Relaxed structures: MgHf3Pt2

Films of MgHf3Pt2 were cut with (010) or (110) faces. Each has the bulk's composition, and bare surfaces. Indices refer to the conventional cell of the ordered crystal (Pmc21). The in-plane lattice was held at the bulk's, and all atoms relaxed.

MgHf3Pt2 (Pmc21), relaxed in PBEsol (VASP):
{"group": "Pmc2_1", "cell": {"a": 4.462, "b": 8.036, "c": 6.524}, "sites": [["Hf", "2a", 0, 0.3211, 0.6298], ["Hf", "2b", 0.5, 0.1694, 0.3161], ["Hf", "2b", 0.5, 0.4295, 0.9602], ["Mg", "2a", 0, 0.0672, 0.9994], ["Pt", "2a", 0, 0.3565, 0.2298], ["Pt", "2b", 0.5, 0.1562, 0.7192]]}

The (010) surface of MgHf3Pt2 (Pmc21), 8.0 Å film, relaxed in r2SCAN (VASP):
12
Lattice="6.5664 0 0 0 4.4997 0 0 0 19.9561" pbc="T T F"
Mg 6.351 0 6.572
Hf 2.112 2.25 7.405
Pt 4.856 2.25 7.36
Hf 4.155 0 8.56
Pt 1.531 0 8.721
Hf 6.306 2.25 9.5
Hf 3.022 2.25 10.456
Pt 4.814 0 11.235
Hf 0.871 0 11.396
Pt 1.573 2.25 12.596
Hf 5.396 2.25 12.551
Mg 3.068 0 13.384

The (010) surface of MgHf3Pt2 (Pmc21), 8.0 Å film, relaxed in PBEsol (VASP):
12
Lattice="6.5235 0 0 0 4.462 0 0 0 19.9561" pbc="T T F"
Mg 6.319 0 6.546
Hf 2.088 2.231 7.421
Pt 4.819 2.231 7.358
Hf 4.14 0 8.564
Pt 1.512 0 8.733
Hf 6.267 2.231 9.513
Hf 3.006 2.231 10.443
Pt 4.774 0 11.223
Hf 0.878 0 11.392
Hf 5.35 2.231 12.535
Pt 1.558 2.231 12.598
Mg 3.057 0 13.41

The (110) surface of MgHf3Pt2 (Pmc21), 7.8 Å film, relaxed in r2SCAN (VASP):
24
Lattice="6.5664 0 0 0 9.2297 0 0 0 20.2783" pbc="T T F"
Mg 0.203 8.858 6.648
Hf 2.736 4.245 6.856
Hf 5.15 2.259 7.489
Hf 4.503 6.806 7.539
Pt 1.254 2.224 7.637
Pt 1.751 6.681 7.794
Hf 2.239 9.159 8.667
Pt 4.803 9.163 8.75
Hf 0.679 4.472 8.916
Pt 4.695 4.532 8.891
Mg 3.122 2.643 9.973
Hf 6.352 7.307 10.046
Hf 3.069 6.274 10.232
Mg 6.405 1.708 10.305
Pt 1.412 9.048 11.388
Hf 3.962 9.109 11.363
Pt 1.52 4.418 11.528
Hf 5.522 4.421 11.611
Pt 5.034 6.9 12.484
Pt 4.538 2.127 12.641
Hf 1.22 6.774 12.74
Hf 1.867 2.092 12.789
Hf 6.02 0.106 13.422
Mg 3.486 4.723 13.63

The (110) surface of MgHf3Pt2 (Pmc21), 7.8 Å film, relaxed in PBEsol (VASP):
24
Lattice="6.5235 0 0 0 9.192 0 0 0 20.2783" pbc="T T F"
Mg 0.197 8.838 6.639
Hf 2.727 4.248 6.881
Hf 5.111 2.26 7.494
Pt 1.253 2.215 7.648
Hf 4.484 6.785 7.579
Pt 1.741 6.663 7.807
Hf 2.206 9.118 8.688
Pt 4.772 9.143 8.764
Hf 0.687 4.455 8.924
Pt 4.66 4.498 8.902
Mg 3.094 2.609 9.979
Hf 6.312 7.256 10.041
Hf 3.05 6.269 10.237
Mg 6.356 1.725 10.299
Pt 1.398 9.027 11.377
Hf 3.948 9.07 11.354
Pt 1.51 4.382 11.514
Hf 5.468 4.407 11.591
Pt 5.003 6.862 12.471
Pt 4.515 2.118 12.63
Hf 1.222 6.74 12.699
Hf 1.85 2.074 12.784
Hf 5.989 0.085 13.397
Mg 3.458 4.687 13.64
